Relaxed structures: BaSiS3

In BaSiS3, a fraction x of the Si atoms was replaced by Sn. Every composition used one cell of 10 atoms with 2 of these sites, and the atoms and the lattice relaxed.

BaSiS3 (C2/m), relaxed in WC (SIESTA):
{"group": "C2/m", "cell": {"a": 10.569, "b": 8.943, "c": 5.098, "beta": 91.69}, "sites": [["Ba", "4i", 0.1824, 0, 0.7454], ["S", "4i", 0.1071, 0.5, 0.7794], ["S", "8j", 0.1226, 0.2061, 0.2376], ["Si", "4g", 0, 0.3349, 0]]}

Ba2SnSiS6 (C2), relaxed in PBEsol (VASP):
{"group": "C2", "cell": {"a": 11.751, "b": 9.278, "c": 4.799, "beta": 91.43}, "sites": [["Ba", "4c", 0.2043, 0.9916, 0.747], ["S", "4c", 0.102, 0.5177, 0.762], ["S", "4c", 0.119, 0.7896, 0.2348], ["S", "4c", 0.1413, 0.2018, 0.2534], ["Si", "2a", 0, 0.6721, 0], ["Sn", "2a", 0, 0.3264, 0]]}

Ba2SnSiS6 (C2), relaxed in r2SCAN (VASP):
{"group": "C2", "cell": {"a": 11.878, "b": 9.376, "c": 4.908, "beta": 91.64}, "sites": [["Ba", "4c", 0.2023, 0.991, 0.7438], ["S", "4c", 0.1007, 0.5179, 0.7694], ["S", "4c", 0.1165, 0.7889, 0.2291], ["S", "4c", 0.1377, 0.2023, 0.2485], ["Si", "2a", 0, 0.6712, 0], ["Sn", "2a", 0, 0.3285, 0]]}

Ba2SnSiS6 (C2), relaxed in WC (SIESTA):
{"group": "C2", "cell": {"a": 11.538, "b": 9.325, "c": 4.827, "beta": 91.28}, "sites": [["Ba", "4c", 0.1993, 0.9912, 0.753], ["S", "4c", 0.1045, 0.5183, 0.7586], ["S", "4c", 0.1207, 0.7894, 0.2406], ["S", "4c", 0.144, 0.2016, 0.2588], ["Si", "2a", 0, 0.6723, 0], ["Sn", "2a", 0, 0.3266, 0]]}

BaSnS3 (C2/m), relaxed in PBEsol (VASP):
{"group": "C2/m", "cell": {"a": 12.628, "b": 9.543, "c": 4.58, "beta": 90.61}, "sites": [["Ba", "4i", 0.2175, 0, 0.7589], ["S", "4i", 0.1023, 0.5, 0.7421], ["S", "8j", 0.1367, 0.2057, 0.2619], ["Sn", "4g", 0, 0.3185, 0]]}

BaSnS3 (C2/m), relaxed in r2SCAN (VASP):
{"group": "C2/m", "cell": {"a": 12.728, "b": 9.655, "c": 4.712, "beta": 90.9}, "sites": [["Ba", "4i", 0.216, 0, 0.7516], ["S", "4i", 0.1018, 0.5, 0.7521], ["S", "8j", 0.134, 0.2045, 0.2513], ["Sn", "4g", 0, 0.3203, 0]]}

BaSnS3 (C2/m), relaxed in WC (SIESTA):
{"group": "C2/m", "cell": {"a": 12.641, "b": 9.6, "c": 4.515, "beta": 90.36}, "sites": [["Ba", "4i", 0.2168, 0, 0.7707], ["S", "4i", 0.1028, 0.5, 0.7327], ["S", "8j", 0.1394, 0.2092, 0.2749], ["Sn", "4g", 0, 0.3174, 0]]}
